Relaxed structures: Sn3Ge7C2

In Sn3Ge7C2, one Sn atom in 9 (site 1 of 3) was replaced by Si or Sb. All runs used one cell of 36 atoms, in which the atoms and the lattice relaxed.

Sn3Ge7C2 (Cm), relaxed in PBEsol:
{"group": "Cm", "cell": {"a": 14.228, "b": 3.887, "c": 9.565, "beta": 106.09}, "sites": [["C", "2a", 0.1432, 0.5, 0.7149], ["C", "2a", 0.4052, 0.5, 0.7506], ["Ge", "2a", 0.0688, 0.5, 0.0477], ["Ge", "2a", 0.195, 0.5, 0.9284], ["Ge", "2a", 0.2407, 0, 0.4567], ["Ge", "2a", 0.2606, 0.5, 0.6183], ["Ge", "2a", 0.3629, 0, 0.3228], ["Ge", "2a", 0.4168, 0, 0.853], ["Ge", "2a", 0.4644, 0.5, 0.3815], ["Sn", "2a", 0.046, 0, 0.6609], ["Sn", "2a", 0.087, 0, 0.2295], ["Sn", "2a", 0.3095, 0, 0.0358]]}

Si substituting for Sn (site 1 of 3) in Sn3Ge7C2 (Cm), 1 in 9, relaxed in r2SCAN:
36
Lattice="7.1639 -5.803 -0.0385 7.1639 5.803 -0.0385 -2.5748 0 9.1178" pbc="T T T"
Si 11.418 -1.934 0.118
Sn 11.452 1.935 0.237
Sn 4.288 -0.001 0.276
Ge 8.105 -3.85 0.416
Ge 8.105 -0.019 0.416
Ge 8.008 3.869 0.457
Sn 7.807 -1.934 2.089
Sn 0.661 0.029 2.132
Sn 7.825 1.905 2.093
Ge 4.367 3.869 2.647
Ge 4.37 -3.865 2.894
Ge 4.37 -0.004 2.894
Ge 5.647 -1.934 3.436
Ge 12.788 -0.024 3.353
Ge 5.624 1.959 3.392
Ge 9.529 -1.934 4.038
Ge 9.47 1.934 4.113
Ge 2.306 0 4.151
Ge 2.148 -1.934 5.625
Ge 9.333 -0.017 5.563
Ge 2.169 1.951 5.602
Sn 6.126 -1.934 5.97
Sn -1.07 -0.015 6.01
Sn 6.094 1.949 5.972
C 7.385 -3.847 6.46
C 7.385 -0.022 6.46
C 7.351 3.869 6.45
C 3.882 -1.934 6.827
C 11.014 -0.014 6.815
C 3.851 1.949 6.854
Ge 3.801 -3.86 7.85
Ge 3.801 -0.009 7.85
Ge 3.685 3.869 7.919
Ge 7.64 -0.092 8.431
Ge 0.344 -1.934 8.455
Ge 0.476 2.026 8.469

Si substituting for Sn (site 1 of 3) in Sn3Ge7C2 (Cm), 1 in 9, relaxed in PBEsol:
36
Lattice="7.0988 -5.792 -0.0531 7.0988 5.792 -0.0531 -2.5698 0 9.1365" pbc="T T T"
Si 11.343 -1.931 0.107
Sn 11.383 1.934 0.239
Sn 4.284 -0.004 0.292
Ge 8.023 -3.844 0.375
Ge 8.023 -0.017 0.375
Ge 7.926 3.861 0.427
Sn 7.725 -1.931 2.052
Sn 0.645 0.035 2.116
Sn 7.744 1.896 2.063
Ge 4.312 3.861 2.643
Ge 4.315 -3.86 2.909
Ge 4.315 -0.002 2.909
Ge 5.598 -1.931 3.446
Ge 12.671 -0.03 3.354
Ge 5.572 1.961 3.407
Ge 9.417 -1.931 4.027
Ge 9.35 1.929 4.11
Ge 2.251 0.001 4.163
Ge 2.103 -1.931 5.639
Ge 9.224 -0.021 5.56
Ge 2.126 1.952 5.613
Sn 6.059 -1.931 5.986
Sn -1.068 -0.014 6.042
Sn 6.031 1.945 5.989
C 7.307 -3.842 6.464
C 7.307 -0.019 6.464
C 7.274 3.861 6.459
C 3.831 -1.931 6.823
C 10.901 -0.019 6.798
C 3.803 1.95 6.851
Ge 3.743 -3.858 7.796
Ge 3.743 -0.003 7.796
Ge 3.633 3.861 7.871
Ge 7.572 -0.089 8.428
Ge 0.339 -1.931 8.474
Ge 0.473 2.02 8.481

Sb substituting for Sn (site 1 of 3) in Sn3Ge7C2 (Cm), 1 in 9, relaxed in r2SCAN:
36
Lattice="7.1258 -5.9317 -0.0628 7.1258 5.9317 -0.0628 -2.5927 0 9.1574" pbc="T T T"
Sb 11.473 -1.977 0.185
Sn 11.402 2.033 0.189
Sn 4.276 -0.056 0.252
Ge 7.868 3.954 0.315
Ge 8.013 -3.889 0.436
Ge 8.013 -0.066 0.436
Sn 0.615 -0.015 2.029
Sn 7.741 1.992 1.966
Sn 7.866 -1.977 2.158
Ge 4.333 -3.929 2.887
Ge 4.333 -0.025 2.887
Ge 4.387 3.954 2.965
Ge 12.746 0.041 3.344
Ge 5.63 -1.977 3.424
Ge 5.62 1.937 3.407
Ge 9.35 2.003 4.034
Ge 2.224 -0.025 4.096
Ge 9.486 -1.977 4.242
Ge 2.067 -1.977 5.598
Ge 9.289 0.097 5.587
Ge 2.163 1.88 5.65
Sn 6.098 -1.977 5.976
Sn 6.016 1.898 5.992
Sn -1.11 0.079 6.055
C 7.247 3.954 6.441
C 7.34 -3.949 6.481
C 7.34 -0.006 6.481
C 3.822 -1.977 6.828
C 10.971 0.359 6.759
C 3.845 1.618 6.822
Ge 3.702 3.954 7.587
Ge 3.756 -3.808 7.819
Ge 3.756 -0.147 7.819
Ge 7.517 0.022 8.448
Ge 0.278 -1.977 8.469
Ge 0.391 1.955 8.511

Sb substituting for Sn (site 1 of 3) in Sn3Ge7C2 (Cm), 1 in 9, relaxed in PBEsol:
36
Lattice="7.0088 -5.9301 -0.0877 7.0088 5.9301 -0.0877 -2.5816 0 9.1973" pbc="T T T"
Sb 11.389 -1.977 0.13
Sn 11.237 2.048 0.194
Ge 7.645 3.953 0.2
Sn 4.228 -0.072 0.282
Ge 7.883 -3.849 0.416
Ge 7.883 -0.104 0.416
Sn 7.585 2.002 1.878
Sn 0.577 -0.025 1.966
Sn 7.794 -1.977 2.188
Ge 4.244 -3.923 2.917
Ge 4.244 -0.03 2.917
Ge 4.31 3.953 2.972
Ge 12.546 0.044 3.333
Ge 5.552 -1.977 3.443
Ge 5.537 1.933 3.42
Ge 9.122 2.011 4.003
Ge 2.114 -0.034 4.09
Ge 9.361 -1.977 4.327
Ge 1.976 -1.977 5.61
Ge 9.096 0.134 5.598
Ge 2.087 1.843 5.686
Sn 5.998 -1.977 5.999
Sn 5.881 1.886 6.016
Sn -1.128 0.091 6.104
C 7.089 3.953 6.446
C 7.196 -3.957 6.505
C 7.196 0.004 6.505
C 10.767 0.432 6.727
C 3.722 -1.977 6.815
C 3.759 1.545 6.815
Ge 3.587 3.953 7.382
Ge 3.667 -3.77 7.797
Ge 3.667 -0.183 7.797
Ge 0.235 -1.977 8.489
Ge 7.404 0.016 8.463
Ge 0.395 1.961 8.551
